Crystal record: Na6LiAuS4 (C2/m)

Na6LiAuS4 was modelled from Na6LiAgS4 (C2/m; itself made from Na3AgS2 by substitution) by replacing Ag by Au.

We optimised the atoms and lattice with plane-wave PBEsol in Quantum ESPRESSO, keeping the symmetry. We then ran the hybrid PBE0 (VASP) and r2SCAN+D4 (VASP) on the result. For comparison we relaxed it with the machine-learned potential PET-MAD-S 1.6.

Computing times, on virtual CPUs of a shared server
Method | k-points | One run
PBEsol (Quantum ESPRESSO) | 4×4×4 | 2.4 min on 8 CPUs
r2SCAN+D4 (VASP) | 4×4×4 | not given
PBE0 (VASP) | 2×2×2 | not given
PET-MAD-S 1.6 | n/a | under 1 s on 1 CPU
One run is the wall time to compute the 12-atom cell from scratch, at fixed geometry with those k-points, plus any analysis of its bands, orbitals and charges, which differs between methods.

The formation energy's elemental references include the S8 molecule.

Monoclinic, C2/m (No. 12), with a = 13.791 Å, b = 6.891 Å, c = 6.359 Å, β = 115.4°
Li 2a (0, 0, 0)
Na 4h (0, 0.250, 1/2), 8j (0.2343, 0.261, 0.242)
S 4i (0.3700, 0, 0.139), 4i (0.1285, 0, 0.389)
Au 2b (0, 1/2, 0)

Band gap (eV): PBEsol gives 2.40, PBE0 gives 4.26, r2SCAN+D4 gives 2.97
Formation energy (eV/atom): PBEsol gives −0.981, PET-MAD-S 1.6 gives −1.191
Volume per atom (Å³): PBEsol gives 22.75, PET-MAD-S 1.6 gives 22.75
Bulk modulus (GPa): PET-MAD-S 1.6 gives 30
Harmonic-mean electron mass (m_e): PBEsol gives 0.416
Highest TO phonon at Γ (cm⁻¹): PET-MAD-S 1.6 gives 487

In PBEsol the gap is indirect; the valence edge is mainly S p.

At 0 K, local-orbital PBE in the program SIESTA finds it unstable, with imaginary vibration at the zone centre (down to 41i cm⁻¹).